Ta2CuCS2 (P3m1)

This crystal was built from Nb2CuCS2 (P3m1) by replacing Nb by Ta.

Method
Our DFT code relaxed the cell in r2SCAN, with our DFT code's soft PAW datasets, plane waves to 500 eV, Gaussian smearing of 0.1 eV. That geometry also served for RPA@r2SCAN (VASP). A copy was also relaxed with the hybrid HSE06 (our DFT code) and PBEsol (our DFT code).

Computing times, on virtual CPUs of a shared AMD EPYC server
Method | k-points | One run
r2SCAN (our DFT code) | 12×12×4 | 43 s on 1 CPU
r2SCAN (VASP) | 12×12×4 | not given
PBEsol (our DFT code) | 12×12×4 | 30 s on 1 CPU
LAK (VASP) | 12×12×4 | not given
OFR2 (VASP) | 12×12×4 | not given
HSE06 (our DFT code) | 10×10×3 | 65 s on 2 CPUs
RPA@r2SCAN (VASP) | n/a | not given
One run is the wall time to compute the 6-atom cell from scratch, at fixed geometry with those k-points, plus any analysis of its bands, orbitals and charges, which differs between methods. The RPA's time for a cell covers about twenty starts of its program, on the primitive cell and several k-meshes, which count as one run.

The formation energy's elemental references include diamond-cubic C and the S8 molecule. The RPA's numerical error is about 5 meV per atom in a crystal with a clear gap and 15 in one without, or at times three times that, so it doesn't resolve smaller differences. HSE06 tends to make a metal's bands too wide and its moments too large, so a GGA is often nearer to measurement. The density of states is a broadened average over interpolated bands, and can be 20% or more from the value at the Fermi level itself.

Structure
The crystal is trigonal, P3m1 (No. 156), with a = 3.354 Å, c = 8.980 Å. Its sites are C 1c (2/3, 1/3, 0.453); S 1a (0, 0, 0.756), 1b (1/3, 2/3, 0.141); Cu 1a (0, 0, 0.999); Ta 1a (0, 0, 0.333), 1b (1/3, 2/3, 0.577).

Properties
Property | r2SCAN | HSE06 | PBEsol | RPA@r2SCAN
Formation energy (eV/atom) | −0.847 | −0.856 | −0.791 | −0.877
Volume per atom (Å³) | 14.58 | 14.59 | 14.22 | n/a
Bulk modulus (GPa) | 170 | 163 | 179 | n/a
Density of states at E_F (states/eV per atom) | 0.22 | 0.16 | 0.25 | n/a
Shear modulus (GPa) | 80 | 80 | 81 | n/a
Debye temperature from elasticity (K) | 395 | 394 | 396 | n/a

It has no band gap in r2SCAN, and the states at the Fermi level are mainly Ta d. It has none in HSE06 either. The machine-learned potential SevenNet-0 disagrees on the shear modulus, giving 40 GPa.

Stability
At 0 K, PBEsol finds no imaginary vibration at the zone centre.